Trigonal CrRuIrGa from first principles

The starting structure is a calculated one from the Alexandria database (agm001310360).

The geometry is from r2SCAN (our DFT code, 500 eV cutoff) under symmetry constraints. Values from PBEsol (our DFT code) follow a separate relaxation.

Computing times, on virtual CPUs of a shared AMD EPYC server
Method | k-points | One run
r2SCAN (our DFT code) | 10×10×10 | 2.7 min on 2 CPUs
r2SCAN (VASP) | 10×10×10 | not given
PBEsol (our DFT code) | 10×10×10 | 3.2 min on 1 CPU
HSE06 (our DFT code) | 8×8×8 | 76 s on 16 CPUs
HSEsol (our DFT code) | 8×8×8 | 69 s on 16 CPUs
PBEsol+DMFT (w2dynamics) | 12×12×12 | not given
One run is the wall time to compute the 8-atom cell from scratch, at fixed geometry with those k-points, plus any analysis of its bands, orbitals and charges, which differs between methods. DMFT's k-points and times are for primitive cells, which can have fewer atoms, and one run covers its bands and all the iterations of its loop.

To within 0.02 Å, the relaxed crystal has the higher symmetry F-43m. In a test of crystals so near a higher symmetry, about one in twenty had stopped over 1 meV per atom short of its minimum. r2SCAN tends to overstate a metal's moments. The density of states is a broadened average over interpolated bands, and can be 20% or more from the value at the Fermi level itself. Bulk CrRuIrGa was computed with one antiparallel order, which can lower its symmetry. At its relaxed geometry under PBEsol, the parallel order ends about 45 meV per magnetic atom higher, and no other order was tried. The k-mesh alone can make changes of about 3% in the density of states, so its trend here is hardly resolved. A review of the runs doubts the density of states, as the average over energy may be far from the value at the Fermi level itself, and can even change the other way.

The crystal is trigonal (R3m). Its 8-atom cell in JSON:
{"lattice_angstrom": [[-3.6723, 2.1202, 0.0], [3.6723, 2.1202, 0.0], [-2.4482, 0.0, -6.9145]], "species": ["Cr", "Cr", "Ga", "Ga", "Ru", "Ru", "Ir", "Ir"], "fractional": [[0.0001, 0.9999, 0.9998], [0.5001, 0.4999, 0.4998], [0.25, 0.75, 0.2499], [0.75, 0.25, 0.7499], [0.875, 0.125, 0.3751], [0.375, 0.625, 0.8751], [0.625, 0.375, 0.1251], [0.125, 0.875, 0.6251]]}

Formation energy (eV/atom): r2SCAN gives −0.390, PBEsol gives −0.251
Volume per atom (Å³): r2SCAN gives 13.46, PBEsol gives 13.25
Bulk modulus (GPa): PBEsol gives 260
Density of states within 0.4 eV of E_F (states/eV per atom): r2SCAN gives 0.28, PBEsol gives 0.52

It has no band gap in r2SCAN, and the states at the Fermi level are mainly Cr d, Ru d and Ir d. Dynamical mean-field theory (PBEsol+DMFT in w2dynamics; U = 4.5 eV and J = 0.7 eV on Cr d; U = 4.7 eV and J = 0.62 eV on Ru d) describes the paramagnet at 600 K. Such results depend on U and J. The paramagnet is a metal whose carriers scatter strongly off the large moments of Cr, so no mass enhancement is given. It has unscreened d moments of up to 2.5 μB.

At 0 K, PBEsol finds no imaginary vibration at the zone centre.